Relaxed structures: LaCo2Si2

In LaCo2Si2, every Co atom was replaced by Rh, Os or Ir. Each began in the structure of LaCo2Si2, and the atoms and the lattice relaxed within its symmetry.

LaCo2Si2 (I4/mmm), relaxed in LDA (Quantum ESPRESSO):
{"group": "I4/mmm", "cell": {"a": 3.885, "c": 10.082}, "sites": [["Co", "4d", 0, 0.5, 0.25], ["La", "2a", 0, 0, 0], ["Si", "4e", 0, 0, 0.3614]]}

LaCo2Si2 (I4/mmm), relaxed in optB88-vdW (CP2K):
{"group": "I4/mmm", "cell": {"a": 3.979, "c": 10.316}, "sites": [["Co", "4d", 0, 0.5, 0.25], ["La", "2a", 0, 0, 0], ["Si", "4e", 0, 0, 0.3604]]}

LaRh2Si2 (I4/mmm), relaxed in PBEsol (VASP):
{"group": "I4/mmm", "cell": {"a": 4.09, "c": 10.24}, "sites": [["La", "2a", 0, 0, 0], ["Rh", "4d", 0, 0.5, 0.25], ["Si", "4e", 0, 0, 0.3725]]}

LaRh2Si2 (I4/mmm), relaxed in LDA (Quantum ESPRESSO):
{"group": "I4/mmm", "cell": {"a": 4.064, "c": 10.185}, "sites": [["La", "2a", 0, 0, 0], ["Rh", "4d", 0, 0.5, 0.25], ["Si", "4e", 0, 0, 0.3721]]}

LaOs2Si2 (I4/mmm), relaxed in PBEsol (VASP):
{"group": "I4/mmm", "cell": {"a": 4.196, "c": 9.942}, "sites": [["La", "2a", 0, 0, 0], ["Os", "4d", 0, 0.5, 0.25], ["Si", "4e", 0, 0, 0.3662]]}

LaOs2Si2 (I4/mmm), relaxed in LDA (Quantum ESPRESSO):
{"group": "I4/mmm", "cell": {"a": 4.169, "c": 9.883}, "sites": [["La", "2a", 0, 0, 0], ["Os", "4d", 0, 0.5, 0.25], ["Si", "4e", 0, 0, 0.3658]]}

LaIr2Si2 (I4/mmm), relaxed in LDA (Quantum ESPRESSO):
{"group": "I4/mmm", "cell": {"a": 4.075, "c": 10.192}, "sites": [["Ir", "4d", 0, 0.5, 0.25], ["La", "2a", 0, 0, 0], ["Si", "4e", 0, 0, 0.3733]]}

LaIr2Si2 (I4/mmm), relaxed in optB88-vdW (CP2K):
{"group": "I4/mmm", "cell": {"a": 4.157, "c": 10.386}, "sites": [["Ir", "4d", 0, 0.5, 0.25], ["La", "2a", 0, 0, 0], ["Si", "4e", 0, 0, 0.3726]]}

LaOs2Si2 (I4/mmm), held on the lattice of LaCo2Si2, relaxed in PBEsol (VASP):
{"group": "I4/mmm", "cell": {"a": 3.929, "c": 10.084}, "sites": [["La", "2a", 0, 0, 0], ["Os", "4d", 0, 0.5, 0.25], ["Si", "4e", 0, 0, 0.3775]]}

LaOs2Si2 (I4/mmm), held on the lattice of LaCo2Si2, relaxed in LDA (Quantum ESPRESSO):
{"group": "I4/mmm", "cell": {"a": 3.886, "c": 10.084}, "sites": [["La", "2a", 0, 0, 0], ["Os", "4d", 0, 0.5, 0.25], ["Si", "4e", 0, 0, 0.3777]]}
